Relaxed structures: Mn3Co4Si

In Mn3Co4Si, one Mn atom in 12 (site 1 of 2) was replaced by Ti, Ni or Zn. All runs used one cell of 32 atoms, in which the atoms and the lattice relaxed.

Ti substituting for Mn (site 1 of 2) in Mn3Co4Si (I4/mmm), 1 in 12, spin-polarized, relaxed in PBEsol:
{"group": "I4/mmm", "cell": {"a": 5.613, "c": 22.419}, "sites": [["Co", "16m", 0.2484, 0.2484, 0.4378], ["Co", "16m", 0.2491, 0.2491, 0.1886], ["Mn", "2b", 0, 0, 0.5], ["Mn", "4d", 0, 0.5, 0.25], ["Mn", "4e", 0, 0, 0.1264], ["Mn", "4e", 0, 0, 0.3727], ["Mn", "8g", 0, 0.5, 0.1246], ["Si", "4c", 0, 0.5, 0], ["Si", "4e", 0, 0, 0.2502], ["Ti", "2a", 0, 0, 0]]}

Ti substituting for Mn (site 1 of 2) in Mn3Co4Si (I4/mmm), 1 in 12, spin-polarized, relaxed in r2SCAN (doubtful):
{"group": "I4/mmm", "cell": {"a": 5.652, "c": 22.634}, "sites": [["Co", "16m", 0.2488, 0.2488, 0.4384], ["Co", "16m", 0.2493, 0.2493, 0.1892], ["Mn", "2b", 0, 0, 0.5], ["Mn", "4d", 0, 0.5, 0.25], ["Mn", "4e", 0, 0, 0.1268], ["Mn", "4e", 0, 0, 0.3725], ["Mn", "8g", 0, 0.5, 0.1245], ["Si", "4c", 0, 0.5, 0], ["Si", "4e", 0, 0, 0.2501], ["Ti", "2a", 0, 0, 0]]}

Ni substituting for Mn (site 1 of 2) in Mn3Co4Si (I4/mmm), 1 in 12, spin-polarized, relaxed in PBEsol:
{"group": "I4/mmm", "cell": {"a": 5.597, "c": 22.273}, "sites": [["Co", "16m", 0.2496, 0.2496, 0.1881], ["Co", "16m", 0.2496, 0.2496, 0.0607], ["Mn", "2b", 0, 0, 0.5], ["Mn", "4d", 0, 0.5, 0.25], ["Mn", "4e", 0, 0, 0.1246], ["Mn", "4e", 0, 0, 0.3743], ["Mn", "8g", 0, 0.5, 0.1237], ["Ni", "2a", 0, 0, 0], ["Si", "4c", 0, 0.5, 0], ["Si", "4e", 0, 0, 0.2501]]}

Ni substituting for Mn (site 1 of 2) in Mn3Co4Si (I4/mmm), 1 in 12, spin-polarized, relaxed in r2SCAN:
{"group": "I4/mmm", "cell": {"a": 5.632, "c": 22.519}, "sites": [["Co", "16m", 0.2474, 0.2474, 0.0602], ["Co", "16m", 0.2499, 0.2499, 0.3112], ["Mn", "2b", 0, 0, 0.5], ["Mn", "4d", 0, 0.5, 0.25], ["Mn", "4e", 0, 0, 0.1258], ["Mn", "4e", 0, 0, 0.3746], ["Mn", "8g", 0, 0.5, 0.1238], ["Ni", "2a", 0, 0, 0], ["Si", "4c", 0, 0.5, 0], ["Si", "4e", 0, 0, 0.25]]}

Zn substituting for Mn (site 1 of 2) in Mn3Co4Si (I4/mmm), 1 in 12, spin-polarized, relaxed in PBEsol:
{"group": "I4/mmm", "cell": {"a": 5.601, "c": 22.275}, "sites": [["Co", "16m", 0.2468, 0.2468, 0.438], ["Co", "16m", 0.2494, 0.2494, 0.1881], ["Mn", "2b", 0, 0, 0.5], ["Mn", "4d", 0, 0.5, 0.25], ["Mn", "4e", 0, 0, 0.1246], ["Mn", "4e", 0, 0, 0.3742], ["Mn", "8g", 0, 0.5, 0.1239], ["Si", "4c", 0, 0.5, 0], ["Si", "4e", 0, 0, 0.2502], ["Zn", "2a", 0, 0, 0]]}

Zn substituting for Mn (site 1 of 2) in Mn3Co4Si (I4/mmm), 1 in 12, spin-polarized, relaxed in r2SCAN:
{"group": "I4/mmm", "cell": {"a": 5.645, "c": 22.532}, "sites": [["Co", "16m", 0.2488, 0.2488, 0.4395], ["Co", "16m", 0.2497, 0.2497, 0.1889], ["Mn", "2b", 0, 0, 0.5], ["Mn", "4d", 0, 0.5, 0.25], ["Mn", "4e", 0, 0, 0.1258], ["Mn", "4e", 0, 0, 0.374], ["Mn", "8g", 0, 0.5, 0.1241], ["Si", "4c", 0, 0.5, 0], ["Si", "4e", 0, 0, 0.2501], ["Zn", "2a", 0, 0, 0]]}
